SrNiCuGe (P63mc)

SrNiCuGe was derived from SrNiCuSi (P63mc) by replacing Si by Ge.

How was it computed?
VASP relaxed the cell in r2SCAN, with PBE PAW potentials (Ni, Cu, Ge_d, Sr_sv), a 500 eV cutoff, Gaussian smearing of 0.1 eV. That geometry also served for TASK (VASP). A copy was also relaxed with the machine-learned potential PET-OMat-S.

Computing times, on virtual CPUs of a shared Intel Xeon server
Method | k-points | One run
r2SCAN (VASP) | 11×11×4 | not given
r2SCAN (GPAW) | 11×11×4 | 3.6 min on 8 CPUs
TASK (VASP) | 11×11×4 | not given
PET-OMat-S | n/a | under 1 s on 1 CPU
One run is the wall time to compute the 8-atom cell from scratch, at fixed geometry with those k-points, plus any analysis of its bands, orbitals and charges, which differs between methods.

The properties listed below are for a state with no moment on Ni. TASK is a meta-GGA for band gaps, whose exchange depends strongly on the kinetic energy density, with LDA correlation. The density of states is a broadened average over interpolated bands, and can be 20% or more from the value at the Fermi level itself. The k-mesh alone can make changes of about 3% in the density of states, so its trend here is hardly resolved.

Where are the atoms?
The crystal is hexagonal (P63mc). Its primitive cell in POSCAR format:
SrNiCuGe
1.0
2.0731 3.5907 0
2.0731 -3.5907 0
0 0 -10.5743
Ge Ni Cu Sr
2 2 2 2
Direct
0 0 0.2661
0 0 0.7661
0.3333 0.6667 0.2823
0.6667 0.3333 0.7823
0.3333 0.6667 0.7144
0.6667 0.3333 0.2144
0.3333 0.6667 0.9998
0.6667 0.3333 0.4998

What does the calculation predict?
Property | r2SCAN | PET-OMat-S | TASK
Formation energy (eV/atom) | −0.363 | −0.334 | n/a
Volume per atom (Å³) | 19.68 | 20.11 | n/a
Bulk modulus (GPa) | n/a | 61 | n/a
Density of states within 0.4 eV of E_F (states/eV per atom) | 0.46 | n/a | 0.40

It has no band gap in r2SCAN.

What is known of its stability?
At 0 K, PET-OMat-S finds no imaginary vibration in a supercell of 32 atoms.